Relaxed structures: Y2ScInN4

Films of Y2ScInN4 with (010) faces were cut to different thicknesses. Each has the bulk's composition, and bare surfaces. Indices refer to the conventional cell of the ordered crystal (C2/m). On the hexagonal axes of the simpler crystal in which Sc and In aren't told apart, (010) is of the type {11-20}. The in-plane lattice was held at the bulk's, and all atoms relaxed.

The (010) surface of Y2ScInN4 (C2/m), 5.0 Å film, relaxed in PBEsol:
24
Lattice="5.808 0 0 -1.8511 10.7603 0 0 0 16.3464" pbc="T T F"
Y 3.545 2.605 6.503
N 0.246 4.241 6.547
N 3.711 6.519 6.547
Y 0.412 8.155 6.503
In 0 0 6.602
N 1.79 1.205 6.608
N 2.167 9.555 6.608
Sc 1.978 5.38 6.75
Sc 2.904 0 8.173
N 4.518 1.506 8.173
Y 0.707 2.744 8.173
N 2.808 3.915 8.173
In -0.926 5.38 8.173
N 1.149 6.845 8.173
Y 3.25 8.016 8.173
N -0.561 9.254 8.173
Sc 1.978 5.38 9.597
In 0 0 9.745
N 1.79 1.205 9.738
N 2.167 9.555 9.738
Y 3.545 2.605 9.843
N 0.246 4.241 9.799
N 3.711 6.519 9.799
Y 0.412 8.155 9.843

The (010) surface of Y2ScInN4 (C2/m), 6.7 Å film, relaxed in PBEsol:
32
Lattice="5.808 0 0 -1.8511 10.7603 0 0 0 18.0196" pbc="T T F"
Y 3.817 2.65 6.472
N 0.206 4.061 6.49
N 3.751 6.699 6.49
Y 0.14 8.11 6.472
N 1.946 1.255 6.677
N 2.011 9.505 6.677
In 0 0 6.799
Sc 1.978 5.38 6.752
In -0.926 5.38 7.715
Sc 2.904 0 8.029
N 4.697 1.442 8.032
N 2.914 4.027 8.021
N 1.043 6.733 8.021
N -0.74 9.319 8.032
Y 0.941 2.684 8.104
Y 3.016 8.076 8.104
Y 3.941 2.696 9.916
Y 0.015 8.065 9.916
N 1.969 1.353 9.998
N 0.186 3.938 9.988
Sc 1.978 5.38 9.991
N 3.771 6.822 9.988
N 1.988 9.407 9.998
In 0 0 10.304
In -0.926 5.38 11.22
Sc 2.904 0 11.267
N 2.936 4.125 11.343
N 1.021 6.635 11.343
N 4.676 1.319 11.53
Y 1.065 2.73 11.548
Y 2.892 8.03 11.548
N -0.72 9.441 11.53

The (010) surface of Y2ScInN4 (C2/m), 8.4 Å film, relaxed in PBEsol:
40
Lattice="5.808 0 0 -1.8511 10.7603 0 0 0 19.6928" pbc="T T F"
Y 3.71 2.671 6.492
N 0.206 4.187 6.545
N 3.751 6.574 6.545
Y 0.247 8.089 6.492
N 1.903 1.258 6.627
N 2.054 9.502 6.627
In 0 0 6.661
Sc 1.978 5.38 6.78
Sc 2.904 0 8.099
N 4.655 1.439 8.052
Y 0.844 2.704 8.092
N 2.823 4.004 8.149
In -0.926 5.38 8.052
N 1.134 6.756 8.149
Y 3.113 8.056 8.092
N -0.698 9.322 8.052
In 0 0 9.846
N 1.879 1.232 9.846
Y 3.782 2.695 9.846
N 0.044 4.099 9.846
Sc 1.978 5.38 9.846
N 3.913 6.662 9.846
Y 0.175 8.065 9.846
N 2.077 9.528 9.846
N 2.823 4.004 11.544
N 1.134 6.756 11.544
Sc 2.904 0 11.594
N 4.655 1.439 11.641
Y 0.844 2.704 11.601
In -0.926 5.38 11.641
Y 3.113 8.056 11.601
N -0.698 9.322 11.641
Sc 1.978 5.38 12.913
In 0 0 13.032
N 1.903 1.258 13.066
N 0.206 4.187 13.148
N 3.751 6.574 13.148
N 2.054 9.502 13.066
Y 3.71 2.671 13.2
Y 0.247 8.089 13.2
